Relaxed structures: CoTi2S4

Hydrostatic pressure was applied to CoTi2S4. The atoms and the lattice relaxed at each pressure.

CoTi2S4 (C2/m), relaxed in r2SCAN (VASP):
{"group": "C2/m", "cell": {"a": 12.476, "b": 3.366, "c": 5.835, "beta": 117.33}, "sites": [["Co", "2a", 0, 0, 0], ["S", "4i", 0.115, 0, 0.4409], ["S", "4i", 0.1202, 0.5, 0.9614], ["Ti", "4i", 0.2418, 0.5, 0.7336]]}

CoTi2S4 (C2/m), at 2 GPa, relaxed in r2SCAN (VASP):
{"group": "C2/m", "cell": {"a": 12.398, "b": 3.347, "c": 5.794, "beta": 117.25}, "sites": [["Co", "2a", 0, 0, 0], ["S", "4i", 0.114, 0, 0.4415], ["S", "4i", 0.1196, 0.5, 0.9605], ["Ti", "4i", 0.2419, 0.5, 0.7338]]}

CoTi2S4 (C2/m), at 4 GPa, relaxed in r2SCAN (VASP):
{"group": "C2/m", "cell": {"a": 12.327, "b": 3.329, "c": 5.756, "beta": 117.14}, "sites": [["Co", "2a", 0, 0, 0], ["S", "4i", 0.1131, 0, 0.4421], ["S", "4i", 0.1191, 0.5, 0.9596], ["Ti", "4i", 0.242, 0.5, 0.7338]]}

CoTi2S4 (C2/m), at 4 GPa, relaxed in PBEsol (VASP):
{"group": "C2/m", "cell": {"a": 12.158, "b": 3.279, "c": 5.636, "beta": 116.75}, "sites": [["Co", "2a", 0, 0, 0], ["S", "4i", 0.11, 0, 0.4442], ["S", "4i", 0.117, 0.5, 0.956], ["Ti", "4i", 0.2435, 0.5, 0.735]]}

CoTi2S4 (C2/m), at 6 GPa, relaxed in r2SCAN (VASP):
{"group": "C2/m", "cell": {"a": 12.263, "b": 3.312, "c": 5.721, "beta": 117.05}, "sites": [["Co", "2a", 0, 0, 0], ["S", "4i", 0.1123, 0, 0.4426], ["S", "4i", 0.1188, 0.5, 0.9589], ["Ti", "4i", 0.2421, 0.5, 0.7338]]}

CoTi2S4 (C2/m), at 6 GPa, relaxed in PBEsol (VASP):
{"group": "C2/m", "cell": {"a": 12.099, "b": 3.264, "c": 5.601, "beta": 116.66}, "sites": [["Co", "2a", 0, 0, 0], ["S", "4i", 0.1092, 0, 0.445], ["S", "4i", 0.1167, 0.5, 0.9552], ["Ti", "4i", 0.2436, 0.5, 0.7349]]}
